Computed properties of In4AuSb5 (R3m)

This crystal was derived from In4GaSb5 (R3m; itself made from InSb by substitution) by replacing Ga by Au.

How was it computed?
We optimised the atoms and lattice with plane-wave PBE in VASP, keeping the symmetry. For comparison we relaxed it with the machine-learned potential PET-OMat-S.

Computing times, on virtual CPUs of a shared server
Method | k-points | One run
PBE (VASP) | 8×8×8 | 2.9 min on 8 CPUs
r2SCAN (VASP) | 8×8×8 | 19 min on 12 CPUs
PET-OMat-S | n/a | under 1 s on 1 CPU
One run is the wall time to compute the 10-atom cell from scratch, at fixed geometry with those k-points, plus any analysis of its bands, orbitals and charges, which differs between methods.

The density of states is a broadened average over interpolated bands, and can be 20% or more from the value at the Fermi level itself.

Where are the atoms?
data_In4AuSb5
_symmetry_space_group_name_H-M 'R3m'
_symmetry_Int_Tables_number 160
_cell_length_a 4.637
_cell_length_b 4.637
_cell_length_c 56.401
_cell_angle_alpha 90
_cell_angle_beta 90
_cell_angle_gamma 120
loop_
_atom_site_label
_atom_site_fract_x
_atom_site_fract_y
_atom_site_fract_z
Au1 0 0 0.002
In1 0 0 0.6026
In2 0 0 0.2007
In3 0 0 0.7988
In4 0 0 0.3969
Sb1 0 0 0.9536
Sb2 0 0 0.5516
Sb3 0 0 0.1498
Sb4 0 0 0.748
Sb5 0 0 0.3458

What does the calculation predict?
Property | Method and value
Formation energy (eV/atom) | PBE gives −0.046, PET-OMat-S gives −0.047
Volume per atom (Å³) | PBE gives 35.00, PET-OMat-S gives 35.04
Bulk modulus (GPa) | PET-OMat-S gives 40
Density of states at E_F (states/eV per atom) | PBE gives 0.44

It has no band gap in PBE. Local-orbital vdW-DF in the program SIESTA disagrees on the volume per atom, giving 37.79 Å³.

What is known of its stability?
At 0 K, PET-OMat-S finds no imaginary vibration in a supercell of 40 atoms.